CaYZn4 (F-43m)

The starting structure is a calculated one from the Alexandria database (agm003199525).

Method
Structure relaxed by r2SCAN in our DFT code. Relaxed separately: PBEsol (our DFT code).

Computing times, on virtual CPUs of a shared AMD EPYC server
Method | k-points | One run
r2SCAN (our DFT code) | 9×9×9 | 49 s on 1 CPU
PBEsol (our DFT code) | 9×9×9 | 26 s on 1 CPU
TPSS (VASP) | 9×9×9 | not given
HSE06 (our DFT code) | 7×7×7 | 66 s on 4 CPUs
One run is the wall time to compute the 6-atom cell from scratch, at fixed geometry with those k-points, plus any analysis of its bands, orbitals and charges, which differs between methods.

The plasma energy is the unscreened one, from the bands' slopes on the Fermi surface, which was sampled on a fine grid of its own, and not on the k-mesh. It is not the plasmon's energy, which is shifted by transitions between bands. Among metals that have been measured, Drude fits to optical data mostly come within 10% of such values for simple and noble metals. They are up to about 40% lower for transition metals and their compounds, and lower still for strongly correlated ones. The resistivity is only the part that phonons cause in a perfect, ordered crystal, by the Boltzmann equation with harmonic phonons and no thermal expansion. In tests, half of 74 compounds measured 1.1 to 2 times r2SCAN's value, or 1.2 to 2.1 times PBEsol's, in part from their defects. A quarter measured more, carbides often several times as much, and a few about a third less than was computed.

Structure
The crystal is cubic (F-43m). Its primitive cell in extended XYZ format, in Å:
6
Lattice="0 3.8542 3.8542 3.8542 0 3.8542 3.8542 3.8542 0" pbc="T T T"
Ca 0 0 0
Zn 4.811 2.897 4.811
Zn 4.811 4.811 2.897
Zn 2.897 2.897 2.897
Zn 2.897 4.811 4.811
Y 5.781 5.781 5.781

Properties
Method | Formation energy (eV/atom) | Volume per atom (Å³) | Resistivity from phonons at 300 K (mean over directions), in μΩ cm | Drude plasma energy (mean over directions), in eV
r2SCAN | −0.324 | 19.08 | 21.4 | 4.71
PBEsol | −0.302 | 18.58 | 21.9 | 4.58

It has no band gap in r2SCAN, and the states at the Fermi level are mainly Y d and Zn p. It has none in HSE06 either.

Stability
At 0 K, r2SCAN finds no imaginary vibration in a supercell of 48 atoms.